Crystal record: TiRu4Si2Ge (Pmmm)

TiRu4Si2Ge was modelled from TiRu4Si3 (Pmmm) by replacing 33.3% of the Si by Ge in an ordered pattern.

Method
r2SCAN: meta-GGA DFT (VASP), gave the structure
MACE-MPA-0: machine-learned potential, relaxed for itself
LAK: meta-GGA DFT (VASP), relaxed for itself
mBEEF: meta-GGA DFT (VASP), relaxed for itself

Computing times, on virtual CPUs of a shared Intel Xeon server
Method | k-points | One run
r2SCAN (VASP) | 13×9×5 | not given
r2SCAN (GPAW) | 13×9×5 | 3 min on 8 CPUs
LAK (VASP) | 13×9×5 | not given
mBEEF (VASP) | 13×9×5 | not given
HSE06 (VASP) | 7×5×3 | not given
HSEsol (VASP) | 7×5×3 | not given
MACE-MPA-0 | n/a | under 1 s on 1 CPU
One run is the wall time to compute the 8-atom cell from scratch, at fixed geometry with those k-points, plus any analysis of its bands, orbitals and charges, which differs between methods.

mBEEF is a meta-GGA that was fitted to molecules, solids and adsorption together.

Structure
The crystal is orthorhombic (Pmmm). Its primitive cell in extended XYZ format, in Å:
8
Lattice="2.9995 0 0 0 4.184 0 0 0 8.4088" pbc="T T T"
Ge 0 0 4.204
Si 0 2.092 2.062
Si 0 2.092 6.347
Ti 0 0 0
Ru 1.5 2.092 0
Ru 1.5 2.092 4.204
Ru 1.5 0 2.115
Ru 1.5 0 6.294

Stability
At 0 K, MACE-MPA-0 finds no imaginary vibration in a supercell of 64 atoms. Its r2SCAN energy of mixing from TiRu4Si3 and TiRu4Ge3 in the Pmmm structure is +12 meV/atom.

Properties
Property | Method and value
Formation energy (eV/atom) | r2SCAN gives −0.635, MACE-MPA-0 gives −0.626, LAK gives −0.615, mBEEF gives −0.693
Volume per atom (Å³) | r2SCAN gives 13.19, MACE-MPA-0 gives 13.25, LAK gives 13.58, mBEEF gives 12.93
Bulk modulus (GPa) | r2SCAN gives 255, MACE-MPA-0 gives 274
Shear modulus (GPa) | r2SCAN gives 104, MACE-MPA-0 gives 123
Debye temperature from elasticity (K) | r2SCAN gives 476, MACE-MPA-0 gives 518

It has no band gap in r2SCAN.